Relaxed structures: Ta3Ir

In Ta3Ir, a fraction x of the Ir atoms was replaced by Rh. Every composition used one cell of 16 atoms with 4 of these sites, and the atoms and the lattice relaxed.

Ta3Ir (Pm-3n), relaxed in PBEsol (Quantum ESPRESSO):
{"group": "Pm-3n", "cell": {"a": 5.111}, "sites": [["Ir", "2a", 0, 0, 0], ["Ta", "6c", 0, 0.5, 0.25]]}

Ta12Ir3Rh (Fm-3), relaxed in PBEsol (Quantum ESPRESSO):
{"group": "Fm-3", "cell": {"a": 10.22}, "sites": [["Ir", "4b", 0, 0, 0.5], ["Ir", "8c", 0.25, 0.25, 0.25], ["Rh", "4a", 0, 0, 0], ["Ta", "48h", 0, 0.1251, 0.2503]]}

Ta6IrRh (Pm-3), relaxed in PBEsol (Quantum ESPRESSO):
{"group": "Pm-3", "cell": {"a": 5.109}, "sites": [["Ir", "1b", 0.5, 0.5, 0.5], ["Rh", "1a", 0, 0, 0], ["Ta", "6f", 0, 0.5, 0.2502]]}

Ta12IrRh3 (Fm-3), relaxed in PBEsol (Quantum ESPRESSO):
{"group": "Fm-3", "cell": {"a": 10.217}, "sites": [["Ir", "4a", 0, 0, 0], ["Rh", "4b", 0, 0, 0.5], ["Rh", "8c", 0.25, 0.25, 0.25], ["Ta", "48h", 0, 0.2497, 0.125]]}

Ta3Rh (Pm-3n), relaxed in r2SCAN (VASP):
{"group": "Pm-3n", "cell": {"a": 5.143}, "sites": [["Rh", "2a", 0, 0, 0], ["Ta", "6c", 0, 0.5, 0.25]]}

Ta3Rh (Pm-3n), relaxed in PBEsol (Quantum ESPRESSO):
{"group": "Pm-3n", "cell": {"a": 5.107}, "sites": [["Rh", "2a", 0, 0, 0], ["Ta", "6c", 0, 0.5, 0.25]]}
